Relaxed structures: Ti6GaSn2

One point defect at a time was put into Ti6GaSn2: Sn-on-Ti antisite (11-fold site); Sn vacancy; C interstitial. The perfect cell has 27 atoms. Its lattice was held, and the atoms relaxed.

Ti6GaSn2 (P31m), relaxed in r2SCAN:
{"group": "P31m", "cell": {"a": 7.264, "c": 3.575}, "sites": [["Ga", "1a", 0, 0, 0.9998], ["Sn", "2b", "1/3", "2/3", 0.5002], ["Ti", "3c", 0, 0.3894, 0.0001], ["Ti", "3c", 0, 0.7532, 0.4998]]}

A neutral Sn-on-Ti antisite (11-fold site) in Ti6GaSn2 (P31m), 27-atom cell, relaxed in r2SCAN:
27
Lattice="7.2642 0 3.5747 -3.6321 6.291 3.5747 -3.6321 -6.291 3.5747" pbc="T T T"
Ti 0.908 -1.502 1.732
Ti 0.908 1.502 1.732
Ti -1.812 0 1.838
Ti -1.376 -2.417 3.547
Ga 7.045 0 3.528
Ti -1.376 2.417 3.547
Ga 0.007 0 3.57
Ti 2.834 0 3.562
Sn -3.582 -2.2 5.259
Sn -3.582 2.2 5.259
Sn 3.63 -2.101 5.365
Ti 0.915 -1.503 5.37
Ti -1.796 0 5.407
Ti 0.915 1.503 5.37
Sn 3.63 2.101 5.365
Sn -0.006 -4.081 5.463
Sn -0.006 4.081 5.463
Ti 2.212 -3.858 7.147
Sn -4.38 0 7.107
Ti 2.212 3.858 7.147
Ti -1.429 -2.425 7.188
Ga 0.022 0 7.195
Ti 2.844 0 7.188
Ti -1.429 2.425 7.188
Ti -1.901 0 8.839
Ti 0.928 -1.555 8.986
Ti 0.928 1.555 8.986

A neutral Sn-on-Ti antisite (11-fold site) in Ti6GaSn2 (P31m), 27-atom cell, relaxed in PBEsol:
27
Lattice="7.2223 0 3.5284 -3.6112 6.2547 3.5284 -3.6112 -6.2547 3.5284" pbc="T T T"
Ti 0.903 -1.493 1.713
Ti 0.903 1.493 1.713
Ti -1.808 0 1.809
Ti -1.363 -2.394 3.499
Ga -0.002 0 3.533
Ti 2.809 0 3.518
Ga 7.005 0 3.469
Ti -1.363 2.394 3.499
Sn -3.555 -2.191 5.192
Sn -3.555 2.191 5.192
Sn 3.611 -2.088 5.297
Ti 0.918 -1.503 5.301
Ti 0.918 1.503 5.301
Sn 3.611 2.088 5.297
Sn -0.009 -4.056 5.39
Ti -1.801 0 5.354
Sn -0.009 4.056 5.39
Sn -4.376 0 7.013
Ti 2.202 -3.841 7.053
Ti -1.411 -2.404 7.099
Ga 0.027 0 7.106
Ti 2.821 0 7.095
Ti -1.411 2.404 7.099
Ti 2.202 3.841 7.053
Ti -1.909 0 8.712
Ti 0.932 -1.563 8.865
Ti 0.932 1.563 8.865

A neutral Sn vacancy in Ti6GaSn2 (P31m), 27-atom cell, relaxed in r2SCAN:
{"group": "R3", "cell": {"a": 12.582, "c": 10.724}, "sites": [["Ga", "9b", 0.0051, 0.6703, 0.9998], ["Sn", "3a", 0, 0, 0.502], ["Sn", "3a", 0, 0, 0.834], ["Sn", "9b", 0.0019, 0.3376, 0.8334], ["Ti", "9b", 0.0718, 0.8435, 0.1683], ["Ti", "9b", 0.0822, 0.5834, 0.4967], ["Ti", "9b", 0.0828, 0.8325, 0.5006], ["Ti", "9b", 0.2015, 0.0711, 0.3382], ["Ti", "9b", 0.2018, 0.46, 0.3352], ["Ti", "9b", 0.2024, 0.4629, 0.6602]]}

A neutral Sn vacancy in Ti6GaSn2 (P31m), 27-atom cell, relaxed in PBEsol:
{"group": "R3", "cell": {"a": 12.509, "c": 10.585}, "sites": [["Ga", "9b", 0.0074, 0.6715, 0.3332], ["Sn", "3a", 0, 0, 0.167], ["Sn", "3a", 0, 0, 0.8375], ["Sn", "9b", 0.0026, 0.339, 0.1667], ["Ti", "9b", 0.0694, 0.8491, 0.5016], ["Ti", "9b", 0.0828, 0.5831, 0.8286], ["Ti", "9b", 0.0832, 0.5822, 0.5016], ["Ti", "9b", 0.2001, 0.0702, 0.6715], ["Ti", "9b", 0.2021, 0.4585, 0.6695], ["Ti", "9b", 0.2029, 0.4625, 0.9925]]}

A neutral C interstitial in Ti6GaSn2 (P31m), 27-atom cell, relaxed in r2SCAN:
28
Lattice="7.2642 0 3.5747 -3.6321 6.291 3.5747 -3.6321 -6.291 3.5747" pbc="T T T"
Ti 0.853 -1.478 1.771
Ti -1.729 0.004 1.788
Ti 0.861 1.499 1.788
Ti -1.372 -2.449 3.558
Ti 2.807 -0.037 3.558
Ti -1.415 2.451 3.601
Ga -0.031 0.053 3.673
Ti 0.983 -1.703 5.149
Sn -3.668 2.08 5.333
Sn 0.033 4.216 5.333
Sn -0.028 -4.266 5.361
Sn -3.533 -2.12 5.379
Sn 3.709 -2.109 5.361
Sn 3.603 1.999 5.379
Ti -1.705 0.033 5.638
Ti 0.823 1.493 5.638
Ti -4.469 -0.019 7.131
Ti -1.587 2.749 7.082
Ti 2.251 3.861 7.131
Ti 2.21 -3.827 7.168
Ti -1.409 -2.588 7.184
Ga 0.36 -0.624 7.181
Ti 2.946 -0.074 7.184
C -0.61 1.056 7.174
Ti -1.718 0.022 8.655
Ti 0.84 1.499 8.655
Ti 1.026 -1.777 9.185
Ga -0.032 0.056 10.608

A neutral C interstitial in Ti6GaSn2 (P31m), 27-atom cell, relaxed in PBEsol:
28
Lattice="7.2223 0 3.5284 -3.6112 6.2547 3.5284 -3.6112 -6.2547 3.5284" pbc="T T T"
Ti 0.854 -1.479 1.746
Ti -1.728 0.003 1.766
Ti 0.862 1.498 1.766
Ti -1.356 -2.434 3.514
Ti 2.786 -0.042 3.514
Ti -1.402 2.428 3.549
Ga -0.026 0.045 3.628
Ti 0.988 -1.712 5.081
Sn -0.029 -4.246 5.296
Sn -3.507 -2.105 5.308
Sn 3.692 -2.098 5.296
Sn 3.577 1.984 5.308
Sn -3.65 2.07 5.26
Sn 0.032 4.196 5.26
Ti -1.707 0.044 5.563
Ti 0.815 1.5 5.563
Ti -4.453 -0.016 7.035
Ti -1.582 2.741 6.992
Ti 2.24 3.849 7.035
Ti 2.197 -3.806 7.077
Ti -1.397 -2.572 7.093
Ga 0.359 -0.621 7.09
Ti 2.925 -0.076 7.093
C -0.606 1.05 7.077
Ti -1.716 0.026 8.544
Ti 0.836 1.499 8.544
Ti 1.027 -1.78 9.075
Ga -0.031 0.055 10.47
